Relaxed structures: InGa3Al3P7

The amount of Ge in InGa3Al3P7 was varied, by putting it in place of one Ga atom (site 3 of 3) in cells of 42 and 28 atoms. In each cell the atoms and the lattice relaxed.

InGa3Al3P7 (Cm), relaxed in MS2 (GPAW):
{"group": "Cm", "cell": {"a": 12.984, "b": 3.916, "c": 11.764, "beta": 95.79}, "sites": [["Al", "2a", 0.0718, 0.5, 0.2878], ["Al", "2a", 0.1456, 0, 0.5681], ["Al", "2a", 0.2839, 0, 0.1413], ["Ga", "2a", 0.2122, 0.5, 0.8605], ["Ga", "2a", 0.3569, 0.5, 0.4202], ["Ga", "2a", 0.4999, 0.5, 0.0084], ["In", "2a", 0.4297, 0, 0.7133], ["P", "2a", 0.037, 0, 0.3927], ["P", "2a", 0.1184, 0.5, 0.6751], ["P", "2a", 0.1757, 0, 0.966], ["P", "2a", 0.2472, 0.5, 0.2445], ["P", "2a", 0.3185, 0, 0.5235], ["P", "2a", 0.3906, 0.5, 0.8349], ["P", "2a", 0.4628, 0, 0.1137]]}

Ge substituting for Ga (site 3 of 3) in InGa3Al3P7 (Cm), 11.1% Ge, relaxed in PBEsol (VASP):
42
Lattice="6.444 -5.8629 -0.0063 -6.444 -5.8629 0.0063 1.183 0 -11.641" pbc="T T T"
P -1.118 -7.812 -11.238
P 5.325 -5.863 -11.233
P -1.118 -3.913 -11.238
Ga 4.725 -7.82 -10.038
Ga -1.713 -5.863 -10.029
Ga 4.725 -3.905 -10.038
P 2.406 -7.814 -9.727
P -4.033 -5.863 -9.718
P 2.406 -3.912 -9.727
In 1.74 -9.77 -8.322
In 1.763 -5.863 -8.303
In 1.74 -1.956 -8.322
P -0.745 -9.765 -7.876
P -0.732 -5.863 -7.878
P -0.745 -1.961 -7.876
Al -1.19 -7.81 -6.614
Al 5.246 -5.863 -6.638
Al -1.19 -3.916 -6.614
P -3.497 -7.849 -6.08
P 2.96 -5.863 -6.079
P -3.497 -3.876 -6.08
Ga 2.347 -7.798 -4.885
Ge -4.086 -5.863 -4.918
Ga 2.347 -3.928 -4.885
P 0.008 -7.816 -4.57
P 6.451 -5.863 -4.571
P 0.008 -3.909 -4.57
Al -0.574 -5.863 -3.358
Al -0.569 -9.758 -3.335
Al -0.569 -1.967 -3.335
P 3.546 -7.81 -2.861
P -2.916 -5.863 -2.854
P 3.546 -3.916 -2.861
Al -3.507 -7.833 -1.643
Al 2.946 -5.863 -1.642
Al -3.507 -3.893 -1.643
P 0.597 -9.771 -1.286
P 0.591 -5.863 -1.3
P 0.597 -1.955 -1.286
Ga 0.006 -7.814 -0.086
Ga 6.449 -5.863 -0.089
Ga 0.006 -3.912 -0.086

Ge substituting for Ga (site 3 of 3) in InGa3Al3P7 (Cm), 16.7% Ge, relaxed in PBEsol (VASP):
28
Lattice="-6.4391 1.9691 -0.0125 -0.0005 7.8743 -0.0006 1.1487 -3.9364 -11.5789" pbc="T T T"
P -1.148 0.007 -11.182
P -1.155 3.932 -11.182
Ga -1.742 -1.966 -9.994
Ga -1.743 1.968 -9.986
P -4.063 1.969 -9.682
P -4.064 5.908 -9.675
In -4.726 0.005 -8.28
In -4.713 3.936 -8.278
P -0.776 -1.966 -7.832
P -0.765 1.966 -7.833
Al -1.218 0.004 -6.586
Al -1.207 3.935 -6.596
P -3.522 0.052 -6.047
P -3.506 3.884 -6.043
Ge -4.072 5.905 -4.931
Ga -4.119 1.969 -4.847
P -0.015 0.004 -4.544
P 0.009 3.933 -4.543
Al -0.578 1.96 -3.327
Al -0.571 5.915 -3.343
P -2.914 5.902 -2.855
P -2.905 1.973 -2.839
Al -3.505 7.883 -1.652
Al -3.506 3.93 -1.645
P -5.847 3.936 -1.291
P -5.852 7.878 -1.298
Ga 0.006 0 -0.082
Ga -6.429 5.908 -0.103

Ge substituting for Ga (site 3 of 3) in InGa3Al3P7 (Cm), 16.7% Ge, relaxed in MS2 (GPAW):
28
Lattice="-6.4665 1.9774 -0.0127 -0.0004 7.9081 -0.0005 1.1532 -3.9534 -11.6285" pbc="T T T"
P -1.163 0.008 -11.243
P -1.169 3.947 -11.244
Ga -1.752 -1.976 -10.03
Ga -1.752 1.977 -10.018
P -4.094 1.978 -9.707
P -4.095 5.932 -9.705
In -4.75 0.003 -8.308
In -4.739 3.953 -8.302
P -0.776 -1.974 -7.846
P -0.769 1.975 -7.841
Al -1.231 0.001 -6.607
Al -1.216 3.954 -6.617
P -3.535 0.036 -6.073
P -3.516 3.918 -6.067
Ga -4.134 1.978 -4.871
Ge -4.089 5.93 -4.946
P -0.03 0.004 -4.563
P 0.01 3.951 -4.565
Al -0.573 5.939 -3.364
Al -0.578 1.969 -3.347
P -2.92 5.926 -2.87
P -2.903 1.982 -2.842
Al -3.515 3.947 -1.66
Al -3.513 7.915 -1.669
P -5.857 3.953 -1.322
P -5.862 7.911 -1.332
Ga 0.009 -0.001 -0.095
Ga -6.454 5.933 -0.113
